Crystal record: KBiIn2I5Cl (P1)

KBiIn2I5Cl was derived from KYIn2Cl6 (R3) by replacing 83.3% of the Cl by I in an ordered pattern, then replacing Y by Bi.

Method
We optimised the atoms and lattice with plane-wave HSE06 in our DFT code. We then ran r2SCAN+SOC (our DFT code) on the result. For comparison we relaxed it with r2SCAN (our DFT code).

Computing times, on virtual CPUs of a shared AMD EPYC server
Method | k-points | One run
HSE06 (our DFT code) | 2×2×2 | 2.1 min on 1 CPU
r2SCAN (our DFT code) | 4×4×4 | 3.1 min on 2 CPUs
r2SCAN+SOC (our DFT code) | 4×4×4 | 6.6 min on 6 CPUs
TASK (VASP) | 4×4×4 | not given
HISS (our DFT code) | 2×2×2 | 2.2 min on 1 CPU
One run is the wall time to compute the 10-atom cell from scratch, at fixed geometry with those k-points, plus any analysis of its bands, orbitals and charges, which differs between methods. Semilocal runs correct the energies, forces and stresses of HSE06 (our DFT code) and HISS (our DFT code) for a coarse k-mesh, and a single run's time leaves them out.

The formation energy's elemental references include the I2 molecule. The HSE06 k-mesh is coarse, which can put its gap about 0.05 eV off.

Properties
Band gap (eV): HSE06 gives 2.80, r2SCAN gives 2.43, r2SCAN+SOC gives 1.54
Formation energy (eV/atom): HSE06 gives −0.863, r2SCAN gives −0.946
Volume per atom (Å³): HSE06 gives 46.44, r2SCAN gives 45.12
Harmonic-mean hole mass (m_e): r2SCAN gives 2.25

In HSE06 the gap is indirect. Local-orbital LDA in the program CP2K disagrees on the harmonic-mean hole mass, giving 1.22 m_e.

Stability
At 0 K, HSE06 finds no imaginary vibration at the zone centre, though the machine-learned potential PET-MAD-S 1.6 finds a vibration that is very soft or unstable.

Structure
data_KBiIn2I5Cl
_symmetry_space_group_name_H-M 'P1'
_symmetry_Int_Tables_number 1
_cell_length_a 8.458
_cell_length_b 8.578
_cell_length_c 8.694
_cell_angle_alpha 62.02
_cell_angle_beta 62.62
_cell_angle_gamma 60.95
loop_
_atom_site_label
_atom_site_fract_x
_atom_site_fract_y
_atom_site_fract_z
I1 0.8517 0.5981 0.3306
I2 0.6255 0.2374 0.3046
I3 0.2523 0.8292 0.3037
I4 0.3935 0.6844 0.8046
Cl1 0.661 0.1662 0.787
I5 0.1327 0.3783 0.787
K1 0.9654 0.0047 0.9745
Bi1 0.4935 0.4835 0.5419
In1 0.2985 0.2809 0.123
In2 0.8034 0.8149 0.6105